Cs2LiAgBr2Cl2 (Pmm2)

Cs2LiAgBr2Cl2 was derived from Cs2LiAgBr4 (P4mm) by replacing 50% of the Br by Cl in an ordered pattern.

HSE06: hybrid DFT (VASP), gave the structure
r2SCAN: meta-GGA DFT (VASP), relaxed for itself
MACE-MPA-0: machine-learned potential, relaxed for itself

Computing times, on virtual CPUs of a shared AMD EPYC server
Method | k-points | One run
HSE06 (VASP) | 3×3×2 | not given
r2SCAN (VASP) | 5×5×3 | not given
r2SCAN+D3(BJ) (GPAW) | 5×5×3 | 6.3 min on 4 CPUs
M11 (VASP) | 3×3×2 | not given
MACE-MPA-0 | n/a | under 1 s on 1 CPU
One run is the wall time to compute the 8-atom cell from scratch, at fixed geometry with those k-points, plus any analysis of its bands, orbitals and charges, which differs between methods. Semilocal runs correct the energies, forces and stresses of HSE06 (VASP) for a coarse k-mesh, and a single run's time leaves them out.

A machine-learned potential finds that this structure, once disturbed, distorts and gains at least 11 meV per atom. The formation energy's elemental references include the Br2 molecule. Optical values are for the mean permittivity over polarisations, from direct transitions, broadened by 0.1 eV or more, and lack excitons, local fields and phonons. They have a k-mesh of their own, which can leave them a few per cent off. For HSE06 they come from its own bands, often on a coarser mesh. The onset of absorption is not the band gap. In tests on known crystals, it was typically 23% too low in PBEsol and 8% too low in r2SCAN, but 9% too high with the hybrid HSE06. They have a k-mesh of their own (10×10×6), which can leave them a few per cent off. In tests on transparent crystals, the index at 589 nm was typically 11% too high in PBEsol and 6% too high in r2SCAN, and 3 or 4% off with the hybrid HSE06. The HSE06 k-mesh is coarse, which can put its gap about 0.05 eV off.

The crystal is orthorhombic (Pmm2). Its primitive cell in POSCAR format:
Cs2LiAgBr2Cl2
1.0
5.0229 0 0
0 5.2706 0
0 0 10.0546
Li Br Cl Ag Cs
1 2 2 1 2
Direct
0 0 0.6103
0 0 0.3608
0 0.5 0.68
0.5 0.5 0.045
0.5 0 0.6907
0.5 0.5 0.793
0 0 0.0007
0.5 0.5 0.3963

At 0 K, PBEsol in the program GPAW finds no imaginary vibration at the zone centre, though MACE-MPA-0 finds a vibration that is very soft or unstable.

Property | HSE06 | r2SCAN | MACE-MPA-0
Band gap (eV) | 3.76 | 2.97 | n/a
Formation energy (eV/atom) | −1.611 | −1.731 | −1.581
Volume per atom (Å³) | 33.27 | 32.50 | 34.32
Onset of strong absorption (10 per μm), in eV | 5.60 | n/a | n/a
Reflectance at 589 nm (%) | 6.8 | 8.0 | n/a
Refractive index at 589 nm | 1.71 | 1.79 | n/a

In HSE06 the gap is indirect. M11 typically makes a semiconductor's gap 4.2 eV too wide. The hybrid M11 in the program VASP disagrees on the band gap, giving 8.63 eV.